Relaxed structures: TaTi3C4

One point defect at a time was put into TaTi3C4: C vacancy (next to 2 Ta and 4 Ti); Ti vacancy (site 1 of 2); C interstitial. The perfect cell has 32 atoms. Its lattice was held, and the atoms relaxed.

A neutral C vacancy (next to 2 Ta and 4 Ti) in TaTi3C4 (Cmmm), 32-atom cell, relaxed in r2SCAN:
{"group": "Fmm2", "cell": {"a": 6.179, "b": 17.44, "c": 12.346}, "sites": [["C", "4a", 0, 0, 0.1278], ["C", "4a", 0, 0, 0.3739], ["C", "4a", 0, 0, 0.6247], ["C", "8c", 0, 0.2488, 0.8761], ["C", "8c", 0, 0.25, 0.1237], ["C", "16e", 0.248, 0.1239, 0.7511], ["C", "16e", 0.2484, 0.1249, 0.9992], ["Ta", "8b", 0.25, 0.25, 0.2489], ["Ta", "8d", 0.2423, 0, 0.5038], ["Ti", "8b", 0.25, 0.25, 0.0008], ["Ti", "8c", 0, 0.1237, 0.3748], ["Ti", "8c", 0, 0.1256, 0.6274], ["Ti", "8c", 0, 0.1258, 0.1227], ["Ti", "8c", 0, 0.1303, 0.8757], ["Ti", "8d", 0.2387, 0, 0.2455]]}

A neutral C vacancy (next to 2 Ta and 4 Ti) in TaTi3C4 (Cmmm), 32-atom cell, relaxed in PBEsol:
{"group": "Fmm2", "cell": {"a": 6.137, "b": 17.32, "c": 12.257}, "sites": [["C", "4a", 0, 0, 0.1265], ["C", "4a", 0, 0, 0.3719], ["C", "4a", 0, 0, 0.875], ["C", "8c", 0, 0.249, 0.6235], ["C", "8c", 0, 0.25, 0.8768], ["C", "16e", 0.2481, 0.1236, 0.749], ["C", "16e", 0.2486, 0.1251, 0.5007], ["Ta", "8b", 0.25, 0.25, 0.251], ["Ta", "8d", 0.243, 0, 0.9965], ["Ti", "8b", 0.25, 0.25, 0.4993], ["Ti", "8c", 0, 0.1238, 0.1252], ["Ti", "8c", 0, 0.1256, 0.8728], ["Ti", "8c", 0, 0.1257, 0.3772], ["Ti", "8c", 0, 0.1302, 0.6243], ["Ti", "8d", 0.2394, 0, 0.2541]]}

A neutral Ti vacancy (site 1 of 2) in TaTi3C4 (Cmmm), 32-atom cell, relaxed in r2SCAN (doubtful: the cell's symmetry or starting geometry may have kept it from a lower structure):
{"group": "Fmmm", "cell": {"a": 6.179, "b": 12.346, "c": 17.44}, "sites": [["C", "8i", 0, 0, 0.1286], ["C", "8i", 0, 0, 0.377], ["C", "16k", 0.25, 0.1263, 0.25], ["C", "16m", 0, 0.2477, 0.1251], ["C", "16o", 0.2416, 0.1269, 0.5], ["Ta", "8h", 0, 0.2437, 0], ["Ta", "8i", 0, 0, 0.2508], ["Ti", "4b", 0, 0, 0.5], ["Ti", "8c", 0, 0.25, 0.25], ["Ti", "32p", 0.2466, 0.1234, 0.123]]}

A neutral Ti vacancy (site 1 of 2) in TaTi3C4 (Cmmm), 32-atom cell, relaxed in PBEsol (doubtful: the cell's symmetry or starting geometry may have kept it from a lower structure):
{"group": "Fmmm", "cell": {"a": 6.137, "b": 12.257, "c": 17.32}, "sites": [["C", "8i", 0, 0, 0.1274], ["C", "8i", 0, 0, 0.3768], ["C", "16k", 0.25, 0.1267, 0.25], ["C", "16m", 0, 0.2482, 0.1255], ["C", "16o", 0.2432, 0.1258, 0.5], ["Ta", "8h", 0, 0.2442, 0], ["Ta", "8i", 0, 0, 0.2508], ["Ti", "4b", 0, 0, 0.5], ["Ti", "8c", 0, 0.25, 0.25], ["Ti", "32p", 0.2472, 0.1237, 0.1234]]}

A neutral C interstitial in TaTi3C4 (Cmmm), 32-atom cell, relaxed in r2SCAN (doubtful: the result may have an error that comes from the set-up or the analysis):
33
Lattice="0 0 6.179 6.1731 0 -3.0895 0 8.7199 3.0895" pbc="T T T"
Ti 4.661 2.14 -1.571
C 3.088 2.148 -0.025
Ta 6.103 4.319 0.02
C 6.108 6.506 0.045
Ti 6.156 8.675 -0.002
Ti 4.711 1.947 1.342
Ti 1.514 2.145 1.519
C 4.623 8.672 1.535
C 1.49 4.351 1.595
Ti 4.582 6.542 1.589
C 4.474 4.18 1.651
C 4.217 3.238 2.739
C 0.021 2.116 3.039
C 3.178 2.267 3.004
C 3.016 6.549 3.112
C 6.122 6.502 3.113
Ta 3.06 8.681 3.063
Ta 6.136 4.301 3.154
Ti 2.835 4.552 3.213
C 4.624 8.631 4.615
C 1.52 8.694 4.638
Ti 1.521 2.151 4.675
C 1.462 4.353 4.704
Ti 1.452 6.54 4.669
Ti 4.587 6.499 4.681
C 4.537 4.399 4.766
C 0.096 2.063 6.166
Ti 3.022 4.341 6.195
C 3.041 6.521 6.217
Ti 0.007 8.657 6.16
Ta 3.072 8.664 6.168
Ti 1.472 6.541 7.73
C 1.523 8.7 7.704

A neutral C interstitial in TaTi3C4 (Cmmm), 32-atom cell, relaxed in PBEsol (doubtful: the result may have an error that comes from the set-up or the analysis):
33
Lattice="0 0 6.1374 6.1284 0 -3.0687 0 8.66 3.0687" pbc="T T T"
Ti 4.63 2.114 -1.546
C 3.065 2.141 -0.023
Ta 6.059 4.288 0.024
C 6.061 6.466 0.041
Ti 6.109 8.613 -0.005
Ti 4.678 1.935 1.337
Ti 1.507 2.136 1.507
C 4.595 8.611 1.526
C 4.44 4.149 1.646
C 1.489 4.322 1.582
Ti 4.547 6.492 1.574
C 4.204 3.213 2.747
C 0.024 2.099 3.018
C 3.153 2.254 2.991
Ta 3.035 8.626 3.043
Ta 6.103 4.282 3.134
C 2.994 6.504 3.09
C 6.077 6.463 3.092
Ti 2.812 4.519 3.185
Ti 1.509 2.139 4.635
Ti 1.443 6.496 4.635
Ti 4.549 6.452 4.645
C 1.502 8.637 4.603
C 4.594 8.568 4.583
C 1.457 4.325 4.67
C 4.495 4.358 4.714
C 0.082 2.051 6.12
Ti 0.005 8.598 6.117
Ta 3.048 8.61 6.126
Ti 2.997 4.308 6.155
C 3.018 6.47 6.174
Ti 1.462 6.497 7.68
C 1.503 8.643 7.652
